Computed properties of AuPbBi (F-43m)

This crystal was built from AuSnBi (P3m1) by replacing Sn by Pb, then relaxing it anew from a structure of space group F-43m.

Method
The geometry is from r2SCAN (VASP, 450 eV cutoff) under symmetry constraints. Single-point runs followed with the hybrid HSE06 (VASP) and RPA@r2SCAN (VASP). Values from PBEsol (VASP) follow a separate relaxation.

Computing times, on virtual CPUs of a shared Intel Xeon server
Method | k-points | One run
r2SCAN (VASP) | 9×9×9 | not given
r2SCAN (GPAW) | 9×9×9 | 3.1 min on 4 CPUs
PBEsol (VASP) | 9×9×9 | not given
TM (VASP) | 9×9×9 | not given
HSE06 (VASP) | 8×8×8 | not given
RPA@r2SCAN (VASP) | n/a | not given
One run is the wall time to compute the 3-atom cell from scratch, at fixed geometry with those k-points, plus any analysis of its bands, orbitals and charges, which differs between methods. HSE06 (VASP) takes its exact exchange from every second k-point along each axis. The RPA's time for a cell covers about twenty starts of its program, on the primitive cell and several k-meshes, which count as one run.

The RPA's numerical error is about 5 meV per atom in a crystal with a clear gap and 15 in one without, or at times three times that, so it doesn't resolve smaller differences. The Fermi velocity is from interpolated bands, which at times puts it 10 to 20% too low. HSE06 tends to make a metal's bands too wide and its moments too large, so a GGA is often nearer to measurement. The density of states is a broadened average over interpolated bands, and can be 20% or more from the value at the Fermi level itself. A review of the runs doubts the mean Fermi velocity, as the k-mesh, or the interpolation on it, may be too coarse.

Properties
Property | r2SCAN | HSE06 | PBEsol | RPA@r2SCAN
Formation energy (eV/atom) | −0.050 | n/a | −0.060 | −0.005
Volume per atom (Å³) | 28.70 | n/a | 27.80 | n/a
Density of states at E_F (states/eV per atom) | 0.36 | 0.30 | 0.39 | n/a
Mean Fermi velocity (10⁵ m/s) | 8.0 | 8.9 | 8.2 | n/a

It has no band gap in r2SCAN. It has none in HSE06 either.

Stability
At 0 K, the machine-learned potential MACE-MPA-0 finds no imaginary vibration in a supercell of 24 atoms. In RPA@r2SCAN (VASP), at the r2SCAN geometry, another structure, of space group P3m1, lies 39 meV/atom higher.

Structure
data_AuPbBi
_symmetry_space_group_name_H-M 'F-43m'
_symmetry_Int_Tables_number 216
_cell_length_a 7.01
_cell_length_b 7.01
_cell_length_c 7.01
_cell_angle_alpha 90
_cell_angle_beta 90
_cell_angle_gamma 90
loop_
_atom_site_label
_atom_site_fract_x
_atom_site_fract_y
_atom_site_fract_z
Pb1 0.25 0.25 0.25
Au1 0 0 0
Bi1 0.25 0.25 0.75